Relaxed structures: Nb2O5

Films of Nb2O5 with (010) faces were cut to different thicknesses. Each has the bulk's composition, and bare surfaces. The in-plane lattice was held at the bulk's, and all atoms relaxed.

The (010) surface of Nb2O5 (C2/m), 3.8 Å film, relaxed in HSE06:
14
Lattice="3.9796 0.0012 0 -0.1447 12.8253 0 0 0 14.9102" pbc="T T F"
O 0.105 2.532 6.398
O 1.955 4.512 6.378
O 1.88 8.314 6.378
O 3.73 10.295 6.398
Nb 3.704 4.52 6.826
Nb 0.131 8.307 6.826
O -0.072 6.413 6.857
O 0 0 8.053
Nb 0.204 1.894 8.085
Nb 3.631 10.932 8.085
O 1.952 1.902 8.532
O 3.802 3.882 8.512
O 0.033 8.944 8.512
O 1.883 10.925 8.532

The (010) surface of Nb2O5 (C2/m), 3.8 Å film, relaxed in PBEsol:
14
Lattice="3.9582 0 0 -0.1478 12.8675 0 0 0 14.9102" pbc="T T F"
O 0.096 2.536 6.389
O 1.926 4.528 6.37
O 1.885 8.34 6.37
O 3.715 10.332 6.389
Nb 3.705 4.532 6.823
Nb 0.105 8.336 6.823
O -0.074 6.434 6.888
O 0 0 8.023
Nb 0.179 1.902 8.087
Nb 3.631 10.966 8.087
O 1.959 1.906 8.54
O 3.789 3.898 8.521
O 0.022 8.969 8.521
O 1.852 10.961 8.54

The (010) surface of Nb2O5 (C2/m), 3.8 Å film, relaxed in r2SCAN:
14
Lattice="3.9826 -0.0015 0 -0.1536 12.8939 0 0 0 14.9102" pbc="T T F"
O 0.097 2.542 6.39
O 1.943 4.537 6.374
O 1.886 8.355 6.374
O 3.732 10.351 6.39
Nb 3.713 4.543 6.825
Nb 0.116 8.35 6.825
O -0.077 6.447 6.88
O 0 0 8.03
Nb 0.193 1.903 8.085
Nb 3.636 10.99 8.085
O 1.963 1.908 8.536
O 3.809 3.904 8.52
O 0.02 8.989 8.52
O 1.866 10.984 8.536

The (010) surface of Nb2O5 (C2/m), 5.7 Å film, relaxed in HSE06:
21
Lattice="3.9796 0.0012 0 -0.1447 12.8253 0 0 0 16.8204" pbc="T T F"
O -0.072 6.413 5.853
O 1.823 4.574 6.146
O 2.012 8.252 6.146
Nb 3.53 4.68 6.575
Nb 0.305 8.147 6.575
O 3.933 2.815 6.778
O -0.098 10.012 6.778
O 0 0 8.41
Nb 0.204 1.868 8.41
O 1.984 1.903 8.41
O 3.494 5.1 8.41
O 0.341 7.726 8.41
O 1.851 10.923 8.41
Nb 3.631 10.959 8.41
O 3.933 2.815 10.043
O -0.098 10.012 10.043
Nb 3.53 4.68 10.246
Nb 0.305 8.147 10.246
O 1.823 4.574 10.674
O 2.012 8.252 10.674
O -0.072 6.413 10.967

The (010) surface of Nb2O5 (C2/m), 5.7 Å film, relaxed in PBEsol:
21
Lattice="3.9582 0 0 -0.1478 12.8675 0 0 0 16.8204" pbc="T T F"
O -0.074 6.434 5.829
O 1.801 4.594 6.172
O 2.009 8.274 6.172
Nb 3.545 4.694 6.576
Nb 0.266 8.173 6.576
O 3.906 2.811 6.757
O -0.095 10.056 6.757
O 0 0 8.41
Nb 0.164 1.88 8.41
O 1.976 1.923 8.41
O 3.526 5.132 8.41
O 0.285 7.736 8.41
O 1.834 10.945 8.41
Nb 3.646 10.988 8.41
O 3.906 2.811 10.064
O -0.095 10.056 10.064
Nb 3.545 4.694 10.244
Nb 0.266 8.173 10.244
O 1.801 4.594 10.648
O 2.009 8.274 10.648
O -0.074 6.434 10.991

The (010) surface of Nb2O5 (C2/m), 5.7 Å film, relaxed in r2SCAN:
21
Lattice="3.9826 -0.0015 0 -0.1536 12.8939 0 0 0 16.8204" pbc="T T F"
O -0.077 6.447 5.831
O 1.814 4.602 6.157
O 2.015 8.29 6.157
Nb 3.546 4.703 6.569
Nb 0.283 8.189 6.569
O 3.928 2.821 6.762
O -0.099 10.071 6.762
O 0 0 8.41
Nb 0.185 1.881 8.41
O 1.985 1.927 8.41
O 3.528 5.135 8.41
O 0.301 7.757 8.41
O 1.844 10.965 8.41
Nb 3.644 11.011 8.41
O 3.928 2.821 10.058
O -0.099 10.071 10.058
Nb 3.546 4.703 10.251
Nb 0.283 8.189 10.251
O 1.814 4.602 10.663
O 2.015 8.29 10.663
O -0.077 6.447 10.989

The (010) surface of Nb2O5 (C2/m), 7.6 Å film, relaxed in HSE06:
28
Lattice="3.9796 0.0012 0 -0.1447 12.8253 0 0 0 18.7305" pbc="T T F"
O 1.919 4.536 6.329
O 1.916 8.291 6.329
O -0.072 6.413 6.425
O 0.027 2.624 6.461
O 3.808 10.203 6.461
Nb 3.661 4.54 6.713
Nb 0.174 8.287 6.713
O 0 0 8.038
Nb 0.239 1.873 8.16
Nb 3.596 10.954 8.16
O 2.007 1.933 8.309
O 1.828 10.894 8.309
O 3.855 4.182 8.518
O -0.02 8.645 8.518
O 0.052 2.232 10.213
O 3.782 10.595 10.213
O 1.901 4.481 10.421
O 1.934 8.345 10.421
Nb 3.668 4.541 10.57
Nb 0.166 8.286 10.57
O -0.072 6.413 10.693
Nb 0.246 1.874 12.017
Nb 3.589 10.953 12.017
O 0 0 12.305
O 3.881 3.79 12.269
O -0.046 9.036 12.269
O 1.989 1.878 12.402
O 1.846 10.948 12.402

The (010) surface of Nb2O5 (C2/m), 7.6 Å film, relaxed in PBEsol:
28
Lattice="3.9582 0 0 -0.1478 12.8675 0 0 0 18.7305" pbc="T T F"
O 1.894 4.539 6.303
O 1.917 8.328 6.303
O 0.025 2.615 6.444
O -0.074 6.434 6.443
O 3.786 10.253 6.444
Nb 3.665 4.546 6.704
Nb 0.145 8.321 6.704
O 0 0 8.035
Nb 0.207 1.884 8.159
Nb 3.604 10.984 8.159
O 2.006 1.951 8.326
O 1.804 10.916 8.326
O 3.836 4.183 8.511
O -0.026 8.685 8.511
O 0.048 2.251 10.219
O 3.763 10.616 10.219
O 1.878 4.483 10.405
O 1.932 8.385 10.405
Nb 3.677 4.55 10.572
Nb 0.133 8.317 10.572
O -0.074 6.434 10.696
Nb 0.219 1.888 12.027
Nb 3.591 10.98 12.027
O 0 0 12.287
O 3.86 3.819 12.287
O -0.049 9.049 12.287
O 1.99 1.894 12.428
O 1.82 10.973 12.428

The (010) surface of Nb2O5 (C2/m), 7.6 Å film, relaxed in r2SCAN:
28
Lattice="3.9826 -0.0015 0 -0.1536 12.8939 0 0 0 18.7305" pbc="T T F"
O 1.908 4.553 6.309
O 1.921 8.339 6.309
O 0.022 2.629 6.447
O -0.077 6.447 6.424
O 3.807 10.264 6.447
Nb 3.67 4.56 6.702
Nb 0.159 8.333 6.702
O 0 0 8.031
Nb 0.227 1.883 8.157
Nb 3.602 11.009 8.157
O 2.015 1.954 8.317
O 1.814 10.938 8.317
O 3.86 4.201 8.513
O -0.031 8.691 8.513
O 0.046 2.244 10.218
O 3.783 10.648 10.218
O 1.891 4.491 10.414
O 1.938 8.401 10.414
Nb 3.679 4.562 10.573
Nb 0.15 8.33 10.573
O -0.077 6.447 10.699
Nb 0.235 1.886 12.029
Nb 3.594 11.007 12.029
O 0 0 12.307
O 3.884 3.817 12.284
O -0.055 9.076 12.284
O 1.998 1.893 12.421
O 1.831 11 12.421

The (010) surface of Nb2O5 (C2/m), 9.6 Å film, relaxed in HSE06:
35
Lattice="3.9796 0.0012 0 -0.1447 12.8253 0 0 0 20.6407" pbc="T T F"
O 1.934 4.47 6.08
O 1.901 8.357 6.08
O -0.072 6.413 6.309
Nb 3.665 4.497 6.534
Nb 0.17 8.329 6.534
O -0.006 2.555 6.573
O 3.841 10.272 6.573
O 0 0 8.335
Nb 0.168 1.894 8.343
Nb 3.667 10.932 8.343
O 1.938 1.986 8.442
O 3.776 4.306 8.369
O 0.059 8.521 8.369
O 1.897 10.84 8.442
O 3.902 2.503 10.32
O 1.791 4.553 10.32
Nb 3.54 4.563 10.32
O -0.072 6.413 10.32
Nb 0.295 8.263 10.32
O 2.044 8.274 10.32
O -0.067 10.323 10.32
O 1.938 1.986 12.199
O 1.897 10.84 12.199
O 0 0 12.305
Nb 0.168 1.894 12.297
O 3.776 4.306 12.272
O 0.059 8.521 12.272
Nb 3.667 10.932 12.297
O -0.006 2.555 14.067
Nb 3.665 4.497 14.107
Nb 0.17 8.329 14.107
O 3.841 10.272 14.067
O -0.072 6.413 14.332
O 1.934 4.47 14.56
O 1.901 8.357 14.56

The (010) surface of Nb2O5 (C2/m), 9.6 Å film, relaxed in PBEsol:
35
Lattice="3.9582 0 0 -0.1478 12.8675 0 0 0 20.6407" pbc="T T F"
O 1.904 4.479 6.065
O 1.906 8.388 6.065
O -0.074 6.434 6.313
Nb 3.668 4.506 6.523
Nb 0.143 8.361 6.523
O -0.013 2.552 6.557
O 3.823 10.316 6.557
O 0 0 8.327
Nb 0.138 1.903 8.34
Nb 3.672 10.965 8.34
O 1.941 2.007 8.443
O 3.766 4.319 8.363
O 0.045 8.549 8.363
O 1.869 10.86 8.443
O 3.88 2.504 10.32
O 1.771 4.552 10.32
Nb 3.548 4.567 10.32
O -0.074 6.434 10.32
Nb 0.262 8.3 10.32
O 2.039 8.315 10.32
O -0.07 10.363 10.32
O 1.941 2.007 12.198
O 1.869 10.86 12.198
O 0 0 12.313
Nb 0.138 1.903 12.301
O 3.766 4.319 12.277
O 0.045 8.549 12.277
Nb 3.672 10.965 12.301
O -0.013 2.552 14.083
Nb 3.668 4.506 14.118
Nb 0.143 8.361 14.118
O 3.823 10.316 14.083
O -0.074 6.434 14.328
O 1.904 4.479 14.576
O 1.906 8.388 14.576

The (010) surface of Nb2O5 (C2/m), 9.6 Å film, relaxed in r2SCAN:
35
Lattice="3.9826 -0.0015 0 -0.1536 12.8939 0 0 0 20.6407" pbc="T T F"
O 1.92 4.49 6.063
O 1.909 8.403 6.063
O -0.077 6.447 6.301
Nb 3.674 4.518 6.519
Nb 0.155 8.375 6.519
O -0.014 2.562 6.559
O 3.843 10.33 6.559
O 0 0 8.334
Nb 0.157 1.904 8.34
Nb 3.672 10.988 8.34
O 1.948 2.009 8.441
O 3.785 4.331 8.362
O 0.044 8.562 8.362
O 1.881 10.883 8.441
O 3.901 2.513 10.32
O 1.782 4.567 10.32
Nb 3.549 4.583 10.32
O -0.077 6.447 10.32
Nb 0.28 8.309 10.32
O 2.047 8.326 10.32
O -0.073 10.38 10.32
O 1.948 2.009 12.2
O 1.881 10.883 12.2
O 0 0 12.307
Nb 0.157 1.904 12.301
O 3.785 4.331 12.279
O 0.044 8.562 12.279
Nb 3.672 10.988 12.301
O -0.014 2.562 14.081
Nb 3.674 4.518 14.122
Nb 0.155 8.375 14.122
O 3.843 10.33 14.081
O -0.077 6.447 14.34
O 1.92 4.49 14.577
O 1.909 8.403 14.577
